Computed properties of Ta6CN2 (P-3m1)

This crystal was modelled from Nb6CN2 (P-3m1; itself made from Nb2N by substitution) by replacing Nb by Ta.

How was it computed?
We optimised the atoms and lattice with plane-wave r2SCAN in VASP, keeping the symmetry. For comparison we relaxed it with the machine-learned potential PET-OMAD-S.

Computing times, on virtual CPUs of a shared server
Method | k-points | One run
r2SCAN (VASP) | 12×12×2 | 5 min on 1 CPU
TPSS (VASP) | 12×12×2 | 5.1 min on 2 CPUs
PET-OMAD-S | n/a | under 1 s on 1 CPU
One run is the wall time to compute the 9-atom cell from scratch, at fixed geometry with those k-points, plus any analysis of its bands, orbitals and charges, which differs between methods.

The density of states is a broadened average over interpolated bands, and can be 20% or more from the value at the Fermi level itself. The formation energy's elemental references include diamond-cubic C.

What does the calculation predict?
Property | Method and value
Formation energy (eV/atom) | r2SCAN gives −0.856, PET-OMAD-S gives −0.860
Volume per atom (Å³) | r2SCAN gives 13.55, PET-OMAD-S gives 13.27
Bulk modulus (GPa) | PET-OMAD-S gives 257
Density of states at E_F (states/eV per atom) | r2SCAN gives 0.36

It has no band gap in r2SCAN, and the states at the Fermi level are mainly Ta d.

What is known of its stability?
At 0 K, PET-OMAD-S finds no imaginary vibration in a supercell of 36 atoms.

Where are the atoms?
The crystal is trigonal (P-3m1). Its primitive cell in POSCAR format:
Ta6CN2
1.0
-3.0996 0 0
1.5498 -2.6844 0
0 0 14.6523
C N Ta
1 2 6
Direct
0 0 0.5
0 0 0.1656
0 0 0.8344
0.3333 0.6667 0.0807
0.6667 0.3333 0.2502
0.3333 0.6667 0.4143
0.6667 0.3333 0.5857
0.3333 0.6667 0.7498
0.6667 0.3333 0.9193